Relaxed structures: Mn2Fe3Ni7

The amount of Ag in Mn2Fe3Ni7 was varied, by putting it in place of one Ni atom (next to 4 Fe, 4 Mn and 4 Ni) in cells of 36, 24 and 12 atoms. In each cell the atoms and the lattice relaxed.

Ag substituting for Ni (next to 4 Fe, 4 Mn and 4 Ni) in Mn2Fe3Ni7 (Fmmm), 4.76% Ag, spin-polarized, relaxed in r2SCAN:
{"group": "F222", "cell": {"a": 6.835, "b": 15.697, "c": 15.711}, "sites": [["Ag", "4a", 0, 0, 0], ["Fe", "4c", 0.25, 0.25, 0.25], ["Fe", "8h", 0.25, 0.25, 0.5907], ["Fe", "8i", 0.25, 0.0838, 0.75], ["Fe", "16k", 0.2398, 0.0851, 0.4071], ["Mn", "8h", 0.25, 0.25, 0.0814], ["Mn", "16k", 0.2392, 0.0854, 0.5834], ["Ni", "4b", 0, 0, 0.5], ["Ni", "4d", 0.25, 0.25, 0.75], ["Ni", "8f", 0, 0.1676, 0], ["Ni", "8f", 0, 0.1683, 0.5], ["Ni", "8g", 0, 0, 0.1693], ["Ni", "8g", 0, 0, 0.3298], ["Ni", "8i", 0.25, 0.0838, 0.25], ["Ni", "16k", 0, 0.1683, 0.6697], ["Ni", "16k", 0.0002, 0.1661, 0.8325]]}

Ag substituting for Ni (next to 4 Fe, 4 Mn and 4 Ni) in Mn2Fe3Ni7 (Fmmm), 4.76% Ag, spin-polarized, relaxed in PBEsol:
{"group": "F222", "cell": {"a": 7.043, "b": 14.989, "c": 15.101}, "sites": [["Ag", "4a", 0, 0, 0], ["Fe", "4c", 0.25, 0.25, 0.25], ["Fe", "8h", 0.25, 0.25, 0.5877], ["Fe", "8i", 0.25, 0.084, 0.75], ["Fe", "16k", 0.2413, 0.0859, 0.4106], ["Mn", "8h", 0.25, 0.25, 0.0832], ["Mn", "16k", 0.2414, 0.0859, 0.5856], ["Ni", "4b", 0, 0, 0.5], ["Ni", "4d", 0.25, 0.25, 0.75], ["Ni", "8f", 0, 0.1676, 0.5], ["Ni", "8f", 0, 0.1694, 0], ["Ni", "8g", 0, 0, 0.1698], ["Ni", "8g", 0, 0, 0.3313], ["Ni", "8i", 0.25, 0.0834, 0.25], ["Ni", "16k", 0.0006, 0.1663, 0.1668], ["Ni", "16k", 0.0007, 0.168, 0.3311]]}

Ag substituting for Ni (next to 4 Fe, 4 Mn and 4 Ni) in Mn2Fe3Ni7 (Fmmm), 7.14% Ag, spin-polarized, relaxed in r2SCAN:
{"group": "C222", "cell": {"a": 6.874, "b": 15.749, "c": 5.238}, "sites": [["Ag", "2c", 0, 0.5, 0.5], ["Fe", "4k", 0.25, 0.25, 0.2497], ["Fe", "8l", 0.2408, 0.0933, 0.7527], ["Mn", "8l", 0.2399, 0.0834, 0.2444], ["Ni", "2a", 0, 0, 0], ["Ni", "2b", 0, 0.5, 0], ["Ni", "2d", 0, 0, 0.5], ["Ni", "4g", 0, 0.171, 0], ["Ni", "4g", 0, 0.3332, 0], ["Ni", "4h", 0, 0.1702, 0.5], ["Ni", "4h", 0, 0.3306, 0.5], ["Ni", "4k", 0.25, 0.25, 0.751]]}

Ag substituting for Ni (next to 4 Fe, 4 Mn and 4 Ni) in Mn2Fe3Ni7 (Fmmm), 7.14% Ag, spin-polarized, relaxed in PBEsol:
{"group": "C222", "cell": {"a": 7.064, "b": 15.158, "c": 5.013}, "sites": [["Ag", "2c", 0, 0.5, 0.5], ["Fe", "4k", 0.25, 0.25, 0.2494], ["Fe", "8l", 0.2414, 0.0897, 0.7539], ["Mn", "8l", 0.2414, 0.0856, 0.2452], ["Ni", "2a", 0, 0, 0], ["Ni", "2b", 0, 0.5, 0], ["Ni", "2d", 0, 0, 0.5], ["Ni", "4g", 0, 0.1703, 0], ["Ni", "4g", 0, 0.3338, 0], ["Ni", "4h", 0, 0.169, 0.5], ["Ni", "4h", 0, 0.3301, 0.5], ["Ni", "4k", 0.25, 0.25, 0.7504]]}

Ag substituting for Ni (next to 4 Fe, 4 Mn and 4 Ni) in Mn2Fe3Ni7 (Fmmm), 14.3% Ag, spin-polarized, relaxed in r2SCAN:
12
Lattice="2.6263 3.4767 0 -2.6263 3.4767 0 2.6263 0 7.9666" pbc="T T T"
Ni 0 0 0
Fe 0 3.477 0
Ni 1.313 1.738 1.24
Ni 1.313 5.215 1.288
Fe 2.626 3.477 2.44
Mn 0 3.477 2.598
Ag 1.313 1.738 3.983
Ni 1.313 5.215 3.983
Mn 2.626 3.477 5.368
Fe 0 3.477 5.527
Ni 1.313 1.738 6.726
Ni 1.313 5.215 6.678

Ag substituting for Ni (next to 4 Fe, 4 Mn and 4 Ni) in Mn2Fe3Ni7 (Fmmm), 14.3% Ag, spin-polarized, relaxed in PBEsol:
12
Lattice="2.5301 3.5537 0 -2.5301 3.5537 0 2.5301 0 7.6864" pbc="T T T"
Ni 0 0 0
Fe 0 3.554 0
Ni 1.265 1.777 1.197
Ni 1.265 5.331 1.26
Fe 2.53 3.554 2.411
Mn 0 3.554 2.474
Ag 1.265 1.777 3.843
Ni 1.265 5.331 3.843
Mn 2.53 3.554 5.212
Fe 0 3.554 5.275
Ni 1.265 5.331 6.426
Ni 1.265 1.777 6.489
